LiAuTe2 (P3m1)

LiAuTe2 was modelled from CuAuTe2 (P3m1) by replacing Cu by Li.

We optimised the atoms and lattice with plane-wave r2SCAN in our DFT code, keeping the symmetry. For comparison we relaxed it with PBEsol (our DFT code).

Computing times, on virtual CPUs of a shared AMD EPYC server
Method | k-points | One run
r2SCAN (our DFT code) | 11×11×6 | 58 s on 1 CPU
PBEsol (our DFT code) | 11×11×6 | 34 s on 1 CPU
OFR2 (VASP) | 11×11×6 | not given
One run is the wall time to compute the 4-atom cell from scratch, at fixed geometry with those k-points, plus any analysis of its bands, orbitals and charges, which differs between methods.

The cell's proportions changed by 22% as it relaxed. A machine-learned potential finds that this structure, once disturbed, distorts and gains at least 104 meV per atom. The plasma energy is the unscreened one, from the bands' slopes on the Fermi surface, which was sampled on a fine grid of its own, and not on the k-mesh. It is not the plasmon's energy, which is shifted by transitions between bands. Among metals that have been measured, Drude fits to optical data mostly come within 10% of such values for simple and noble metals. They are up to about 40% lower for transition metals and their compounds, and lower still for strongly correlated ones. The mean over directions is a root mean square, and can be far from the value in any one direction: here the values in the basal plane and along c differ by a factor of up to 4.1. Spin-orbit coupling can matter with Au: in tests on metals with 5d elements, it lowered the plasma energy by 5% typically and 17% at most. The product ρλ of resistivity and mean free path follows from the Fermi surface alone, which was sampled on a fine grid of its own, and not on the k-mesh. It assumes one mean free path λ for all electrons, and gives neither ρ nor λ by itself. The smaller it is, the less resistivity a thin film's or wire's surfaces add. As a guide to real films it is rough: among metals that have been measured, fits to resistivity against thickness match it for some, and are larger for most, at times tenfold. The mean over directions is a harmonic one, and can be far from the value in any one direction: here the values in the basal plane and along c differ more than tenfold. Spin-orbit coupling can matter with Au: in tests on W and Pt, it raised ρλ by 10 to 25%.

The crystal is trigonal (P3m1). Its primitive cell in extended XYZ format, in Å:
4
Lattice="4.0206 0 0 -2.0103 3.482 0 0 0 8.2741" pbc="T T T"
Li 0 0 8.077
Te 0 0 5.296
Te 0 2.321 1.304
Au 0 2.321 3.918

Property | Method and value
Formation energy (eV/atom) | r2SCAN gives −0.228, PBEsol gives −0.152
Volume per atom (Å³) | r2SCAN gives 28.96, PBEsol gives 27.43
Drude plasma energy (mean over directions), in eV | r2SCAN gives 3.96, PBEsol gives 4.35
Resistivity times mean free path, ρλ (mean over directions), in 10⁻¹⁶ Ω m² | r2SCAN gives 17.9, PBEsol gives 17.0

It has no band gap in r2SCAN, and the states at the Fermi level are mainly Te p.

At 0 K, PBEsol finds almost no stiffness against one strain.